Relaxed structures: Mg4SnSb

Films of Mg4SnSb with (101) faces were cut to different thicknesses. Each has the bulk's composition, and bare surfaces. Indices refer to the conventional cell of the ordered crystal (P4/mmm). The in-plane lattice was held at the bulk's, and all atoms relaxed.

The (101) surface of Mg4SnSb (P4/mmm), 3.9 Å film, relaxed in r2SCAN:
6
Lattice="8.3725 0 0 0 4.7855 0 0 0 15.0218" pbc="T T F"
Mg 4.296 2.393 6.588
Mg 8.349 0 6.802
Sn 5.615 0 7.511
Sb 1.429 2.393 7.511
Mg 2.881 0 8.22
Mg 6.934 2.393 8.434

The (101) surface of Mg4SnSb (P4/mmm), 3.9 Å film, relaxed in PBEsol:
6
Lattice="8.3361 0 0 0 4.7823 0 0 0 15.0218" pbc="T T F"
Mg 8.326 0 6.722
Mg 4.25 2.391 6.654
Sn 5.591 0 7.511
Sb 1.423 2.391 7.511
Mg 2.855 0 8.3
Mg 6.931 2.391 8.367

The (101) surface of Mg4SnSb (P4/mmm), 7.8 Å film, relaxed in r2SCAN:
12
Lattice="8.3725 0 0 0 4.7855 0 0 0 18.9388" pbc="T T F"
Mg 4.809 2.393 6.732
Sb 2.022 2.393 6.87
Mg 0.366 0 7.677
Sn 5.988 0 7.704
Mg 3.238 0 8.294
Mg 6.96 2.393 9.186
Mg 1.512 2.393 9.753
Mg 5.234 0 10.645
Sn 2.485 0 11.235
Mg 8.107 0 11.262
Sb 6.451 2.393 12.069
Mg 3.664 2.393 12.207

The (101) surface of Mg4SnSb (P4/mmm), 7.8 Å film, relaxed in PBEsol:
12
Lattice="8.3361 0 0 0 4.7823 0 0 0 18.9388" pbc="T T F"
Mg 4.774 2.391 6.743
Sb 1.987 2.391 6.884
Mg 0.367 0 7.616
Sn 5.961 0 7.699
Mg 3.211 0 8.319
Mg 6.925 2.391 9.169
Mg 1.511 2.391 9.769
Mg 5.225 0 10.62
Sn 2.474 0 11.24
Mg 8.068 0 11.323
Sb 6.449 2.391 12.054
Mg 3.661 2.391 12.196

The (101) surface of Mg4SnSb (P4/mmm), 11.8 Å film, relaxed in r2SCAN:
18
Lattice="8.3725 0 0 0 4.7855 0 0 0 22.8559" pbc="T T F"
Mg 4.242 2.393 6.637
Mg 0.014 0 7.068
Sn 5.603 0 7.363
Sb 1.461 2.393 7.528
Mg 2.941 0 8.535
Mg 6.884 2.393 8.492
Mg 5.606 0 10.357
Mg 1.478 2.393 10.479
Sn 2.857 0 11.428
Sb 7.044 2.393 11.428
Mg 4.237 2.393 12.377
Mg 0.109 0 12.499
Mg 2.773 0 14.321
Mg 7.203 2.393 14.364
Sb 4.254 2.393 15.328
Sn 0.112 0 15.493
Mg 5.701 0 15.788
Mg 1.473 2.393 16.219

The (101) surface of Mg4SnSb (P4/mmm), 11.8 Å film, relaxed in PBEsol:
18
Lattice="8.3361 0 0 0 4.7823 0 0 0 22.8559" pbc="T T F"
Mg 4.223 2.391 6.69
Mg 0.02 0 7.077
Sn 5.58 0 7.368
Sb 1.457 2.391 7.525
Mg 6.865 2.391 8.501
Mg 2.926 0 8.553
Mg 5.59 0 10.364
Mg 1.474 2.391 10.474
Sn 2.845 0 11.428
Sb 7.013 2.391 11.428
Mg 4.217 2.391 12.382
Mg 0.1 0 12.492
Mg 2.764 0 14.303
Mg 7.161 2.391 14.355
Sb 4.233 2.391 15.331
Sn 0.11 0 15.488
Mg 5.67 0 15.779
Mg 1.467 2.391 16.166

The (101) surface of Mg4SnSb (P4/mmm), 15.7 Å film, relaxed in r2SCAN:
24
Lattice="8.3725 0 0 0 4.7855 0 0 0 26.7729" pbc="T T F"
Mg 4.371 2.393 6.603
Mg 0.103 0 7.124
Sn 5.712 0 7.407
Sb 1.578 2.393 7.447
Mg 3.031 0 8.5
Mg 6.995 2.393 8.549
Mg 5.657 0 10.369
Mg 1.5 2.393 10.382
Sn 2.879 0 11.394
Sb 7.082 2.393 11.514
Mg 4.239 2.393 12.303
Mg 0.16 0 12.45
Mg 2.797 0 14.323
Mg 7.091 2.393 14.47
Sb 4.248 2.393 15.258
Sn 0.079 0 15.378
Mg 5.673 0 16.404
Mg 1.458 2.393 16.391
Mg 4.334 2.393 18.224
Mg 8.299 0 18.273
Sb 1.379 2.393 19.326
Sn 5.618 0 19.365
Mg 2.854 0 19.648
Mg 6.959 2.393 20.169

The (101) surface of Mg4SnSb (P4/mmm), 15.7 Å film, relaxed in PBEsol:
24
Lattice="8.3361 0 0 0 4.7823 0 0 0 26.7729" pbc="T T F"
Mg 4.311 2.391 6.68
Mg 0.079 0 7.143
Sn 5.654 0 7.409
Sb 1.536 2.391 7.467
Mg 2.986 0 8.538
Mg 6.937 2.391 8.562
Mg 5.622 0 10.375
Mg 1.485 2.391 10.399
Sn 2.856 0 11.414
Sb 7.039 2.391 11.512
Mg 4.21 2.391 12.309
Mg 0.143 0 12.443
Mg 2.802 0 14.33
Mg 7.071 2.391 14.464
Sb 4.241 2.391 15.261
Sn 0.089 0 15.359
Mg 5.659 0 16.398
Mg 1.459 2.391 16.374
Mg 8.295 0 18.234
Mg 4.343 2.391 18.211
Sb 1.409 2.391 19.306
Sn 5.627 0 19.364
Mg 2.865 0 19.63
Mg 6.97 2.391 20.093
